Relaxed structures: SrZn2As2

The outermost plane of As on both faces of a (100) film of SrZn2As2 was replaced by P, Sb or Bi. The film has 20 atoms in its cell. They relaxed, at the in-plane lattice that an earlier step gave it.

A (100) film of SrZn2As2, about 8 Å thick (on the ordered crystal's own axes), relaxed in PBEsol:
20
Lattice="13.1594 0 0 0 3.9971 0 0 0 18.9962" pbc="T T F"
As 2.029 1.999 6.262
As 11.131 1.999 6.262
Zn 3.251 0 6.7
Zn 9.909 0 6.7
Sr 6.58 1.999 7.132
Sr 0 0 7.81
Zn 3.29 1.999 8.464
Zn 9.87 1.999 8.464
As 4.913 0 8.636
As 8.246 0 8.636
As 1.666 1.999 10.36
As 11.493 1.999 10.36
Zn 3.29 0 10.533
Zn 9.87 0 10.533
Sr 6.58 1.999 11.186
Sr 0 0 11.864
Zn 3.329 1.999 12.296
Zn 9.83 1.999 12.296
As 4.551 0 12.734
As 8.608 0 12.734

A (100) film of SrZn2As2, about 8 Å thick (on the ordered crystal's own axes), relaxed in r2SCAN:
20
Lattice="13.1594 0 0 0 3.9971 0 0 0 18.9962" pbc="T T F"
As 2.054 1.999 6.187
As 11.105 1.999 6.187
Zn 3.249 0 6.658
Zn 9.91 0 6.658
Sr 6.58 1.999 7.141
Sr 0 0 7.715
Zn 3.268 1.999 8.428
Zn 9.891 1.999 8.428
As 4.873 0 8.618
As 8.287 0 8.618
As 1.707 1.999 10.379
As 11.452 1.999 10.379
Zn 3.312 0 10.568
Zn 9.848 0 10.568
Sr 6.58 1.999 11.281
Sr 0 0 11.855
Zn 3.331 1.999 12.339
Zn 9.829 1.999 12.339
As 4.526 0 12.809
As 8.634 0 12.809

A (100) film of SrZn2As2, about 8 Å thick (on the ordered crystal's own axes), with P for the outermost As, relaxed in PBEsol:
20
Lattice="13.1594 0 0 0 3.9971 0 0 0 19.4717" pbc="T T F"
P 2.038 1.999 6.646
P 11.122 1.999 6.646
Zn 3.17 0 6.901
Zn 9.989 0 6.901
Sr 6.58 1.999 7.403
Sr 0 0 7.894
Zn 3.277 1.999 8.717
Zn 9.882 1.999 8.717
As 4.876 0 8.814
As 8.283 0 8.814
As 1.703 1.999 10.658
As 11.456 1.999 10.658
Zn 3.302 0 10.754
Zn 9.857 0 10.754
Sr 6.58 1.999 11.578
Sr 0 0 12.069
Zn 3.41 1.999 12.571
Zn 9.75 1.999 12.571
P 4.542 0 12.826
P 8.617 0 12.826

A (100) film of SrZn2As2, about 8 Å thick (on the ordered crystal's own axes), with P for the outermost As, relaxed in r2SCAN:
20
Lattice="13.1594 0 0 0 3.9971 0 0 0 19.4717" pbc="T T F"
P 2.07 1.999 6.562
P 11.089 1.999 6.562
Zn 3.183 0 6.857
Zn 9.976 0 6.857
Sr 6.58 1.999 7.413
Sr 0 0 7.773
Zn 3.254 1.999 8.683
Zn 9.905 1.999 8.683
As 4.839 0 8.799
As 8.32 0 8.799
As 1.741 1.999 10.672
As 11.419 1.999 10.672
Zn 3.326 0 10.789
Zn 9.834 0 10.789
Sr 6.58 1.999 11.699
Sr 0 0 12.059
Zn 3.396 1.999 12.615
Zn 9.763 1.999 12.615
P 4.509 0 12.91
P 8.65 0 12.91

A (100) film of SrZn2As2, about 8 Å thick (on the ordered crystal's own axes), with Sb for the outermost As, relaxed in PBEsol:
20
Lattice="13.1594 0 0 0 3.9971 0 0 0 19.4717" pbc="T T F"
Sb 2.189 1.999 6.218
Sb 10.971 1.999 6.218
Zn 3.575 0 6.985
Zn 9.585 0 6.985
Sr 6.58 1.999 7.244
Sr 0 0 8.18
Zn 3.36 1.999 8.711
Zn 9.799 1.999 8.711
As 5.011 0 9.027
As 8.149 0 9.027
As 1.569 1.999 10.444
As 11.591 1.999 10.444
Zn 3.22 0 10.761
Zn 9.94 0 10.761
Sr 6.58 1.999 11.292
Sr 0 0 12.228
Zn 3.005 1.999 12.487
Zn 10.154 1.999 12.487
Sb 4.391 0 13.254
Sb 8.768 0 13.254

A (100) film of SrZn2As2, about 8 Å thick (on the ordered crystal's own axes), with Sb for the outermost As, relaxed in r2SCAN:
20
Lattice="13.1594 0 0 0 3.9971 0 0 0 19.4717" pbc="T T F"
Sb 2.169 1.999 6.124
Sb 10.991 1.999 6.124
Zn 3.49 0 6.952
Zn 9.67 0 6.952
Sr 6.58 1.999 7.278
Sr 0 0 8.132
Zn 3.314 1.999 8.651
Zn 9.846 1.999 8.651
As 4.947 0 8.983
As 8.213 0 8.983
As 1.633 1.999 10.489
As 11.526 1.999 10.489
Zn 3.266 0 10.82
Zn 9.893 0 10.82
Sr 6.58 1.999 11.34
Sr 0 0 12.194
Zn 3.09 1.999 12.519
Zn 10.069 1.999 12.519
Sb 4.411 0 13.348
Sb 8.748 0 13.348

A (100) film of SrZn2As2, about 8 Å thick (on the ordered crystal's own axes), with Bi for the outermost As, relaxed in PBEsol:
20
Lattice="13.1594 0 0 0 3.9971 0 0 0 19.4717" pbc="T T F"
Bi 2.089 1.999 6.026
Bi 11.071 1.999 6.026
Zn 3.606 0 6.914
Zn 9.553 0 6.914
Sr 6.58 1.999 7.185
Sr 0 0 8.323
Zn 3.316 1.999 8.637
Zn 9.843 1.999 8.637
As 4.957 0 8.996
As 8.202 0 8.996
As 1.622 1.999 10.476
As 11.537 1.999 10.476
Zn 3.263 0 10.835
Zn 9.896 0 10.835
Sr 6.58 1.999 11.149
Sr 0 0 12.287
Zn 2.973 1.999 12.558
Zn 10.186 1.999 12.558
Bi 4.491 0 13.446
Bi 8.668 0 13.446

A (100) film of SrZn2As2, about 8 Å thick (on the ordered crystal's own axes), with Bi for the outermost As, relaxed in r2SCAN:
20
Lattice="13.1594 0 0 0 3.9971 0 0 0 19.4717" pbc="T T F"
Bi 2.092 1.999 5.944
Bi 11.067 1.999 5.944
Zn 3.572 0 6.874
Zn 9.587 0 6.874
Sr 6.58 1.999 7.183
Sr 0 0 8.304
Zn 3.281 1.999 8.589
Zn 9.879 1.999 8.589
As 4.906 0 8.966
As 8.253 0 8.966
As 1.674 1.999 10.506
As 11.486 1.999 10.506
Zn 3.299 0 10.883
Zn 9.86 0 10.883
Sr 6.58 1.999 11.168
Sr 0 0 12.289
Zn 3.008 1.999 12.598
Zn 10.152 1.999 12.598
Bi 4.488 0 13.528
Bi 8.672 0 13.528
